Relaxed structures: BaPd5

In BaPd5, one Pd atom in 30 (8-fold site) was replaced by Cu, Zn or Au. All runs used one cell of 36 atoms, in which the atoms and the lattice relaxed.

BaPd5 (P6/mmm), relaxed in r2SCAN:
{"group": "P6/mmm", "cell": {"a": 5.541, "c": 4.36}, "sites": [["Ba", "1a", 0, 0, 0], ["Pd", "2c", "1/3", "2/3", 0], ["Pd", "3g", 0, 0.5, 0.5]]}

Cu substituting for Pd (8-fold site) in BaPd5 (P6/mmm), 1 in 30, relaxed in r2SCAN:
{"group": "Cmmm", "cell": {"a": 9.542, "b": 16.678, "c": 8.704}, "sites": [["Ba", "4k", 0, 0, 0.251], ["Ba", "8n", 0, 0.3305, 0.2487], ["Cu", "2c", 0, 0.5, 0.5], ["Pd", "2b", 0, 0.5, 0], ["Pd", "4e", 0.25, 0.25, 0], ["Pd", "4f", 0.25, 0.25, 0.5], ["Pd", "4i", 0, 0.1647, 0], ["Pd", "4j", 0, 0.1648, 0.5], ["Pd", "8o", 0.1576, 0.5, 0.2541], ["Pd", "8p", 0.2481, 0.4175, 0], ["Pd", "8q", 0.2436, 0.4168, 0.5], ["Pd", "16r", 0.168, 0.1652, 0.2503]]}

Cu substituting for Pd (8-fold site) in BaPd5 (P6/mmm), 1 in 30, relaxed in PBEsol:
{"group": "Cmmm", "cell": {"a": 9.416, "b": 16.443, "c": 8.658}, "sites": [["Ba", "4k", 0, 0, 0.2491], ["Ba", "8n", 0, 0.331, 0.2512], ["Cu", "2b", 0, 0.5, 0], ["Pd", "2c", 0, 0.5, 0.5], ["Pd", "4e", 0.25, 0.25, 0], ["Pd", "4f", 0.25, 0.25, 0.5], ["Pd", "4i", 0, 0.1653, 0], ["Pd", "4j", 0, 0.1651, 0.5], ["Pd", "8o", 0.1591, 0.5, 0.2465], ["Pd", "8p", 0.2446, 0.4169, 0], ["Pd", "8q", 0.2485, 0.4174, 0.5], ["Pd", "16r", 0.1679, 0.1655, 0.2497]]}

Zn substituting for Pd (8-fold site) in BaPd5 (P6/mmm), 1 in 30, relaxed in r2SCAN:
{"group": "Cmmm", "cell": {"a": 9.534, "b": 16.68, "c": 8.734}, "sites": [["Ba", "4k", 0, 0, 0.249], ["Ba", "8n", 0, 0.3295, 0.2541], ["Pd", "2c", 0, 0.5, 0.5], ["Pd", "4e", 0.25, 0.25, 0], ["Pd", "4f", 0.25, 0.25, 0.5], ["Pd", "4i", 0, 0.1649, 0], ["Pd", "4j", 0, 0.1643, 0.5], ["Pd", "8o", 0.1593, 0.5, 0.2458], ["Pd", "8p", 0.2417, 0.4164, 0], ["Pd", "8q", 0.2477, 0.4174, 0.5], ["Pd", "16r", 0.168, 0.1649, 0.2493], ["Zn", "2b", 0, 0.5, 0]]}

Zn substituting for Pd (8-fold site) in BaPd5 (P6/mmm), 1 in 30, relaxed in PBEsol:
{"group": "Cmmm", "cell": {"a": 9.414, "b": 16.446, "c": 8.684}, "sites": [["Ba", "4k", 0, 0, 0.2509], ["Ba", "8n", 0, 0.3302, 0.2459], ["Pd", "2b", 0, 0.5, 0], ["Pd", "4e", 0.25, 0.25, 0], ["Pd", "4f", 0.25, 0.25, 0.5], ["Pd", "4i", 0, 0.1649, 0], ["Pd", "4j", 0, 0.1657, 0.5], ["Pd", "8o", 0.1612, 0.5, 0.2534], ["Pd", "8p", 0.2482, 0.4172, 0], ["Pd", "8q", 0.2436, 0.4165, 0.5], ["Pd", "16r", 0.1678, 0.1652, 0.2506], ["Zn", "2c", 0, 0.5, 0.5]]}

Au substituting for Pd (8-fold site) in BaPd5 (P6/mmm), 1 in 30, relaxed in r2SCAN:
{"group": "Cmmm", "cell": {"a": 9.641, "b": 16.616, "c": 8.727}, "sites": [["Au", "2b", 0, 0.5, 0], ["Ba", "4k", 0, 0, 0.2503], ["Ba", "8n", 0, 0.3338, 0.2517], ["Pd", "2c", 0, 0.5, 0.5], ["Pd", "4e", 0.25, 0.25, 0], ["Pd", "4f", 0.25, 0.25, 0.5], ["Pd", "4i", 0, 0.168, 0], ["Pd", "4j", 0, 0.1669, 0.5], ["Pd", "8o", 0.171, 0.5, 0.2509], ["Pd", "8p", 0.2469, 0.0835, 0], ["Pd", "8q", 0.2492, 0.0835, 0.5], ["Pd", "16r", 0.1663, 0.1675, 0.2501]]}

Au substituting for Pd (8-fold site) in BaPd5 (P6/mmm), 1 in 30, relaxed in PBEsol:
{"group": "Cmmm", "cell": {"a": 9.507, "b": 16.4, "c": 8.676}, "sites": [["Au", "2b", 0, 0.5, 0], ["Ba", "4k", 0, 0, 0.2503], ["Ba", "8n", 0, 0.3339, 0.2517], ["Pd", "2c", 0, 0.5, 0.5], ["Pd", "4e", 0.25, 0.25, 0], ["Pd", "4f", 0.25, 0.25, 0.5], ["Pd", "4i", 0, 0.1681, 0], ["Pd", "4j", 0, 0.167, 0.5], ["Pd", "8o", 0.1709, 0.5, 0.2508], ["Pd", "8p", 0.2466, 0.0834, 0], ["Pd", "8q", 0.2492, 0.0835, 0.5], ["Pd", "16r", 0.1662, 0.1675, 0.2501]]}
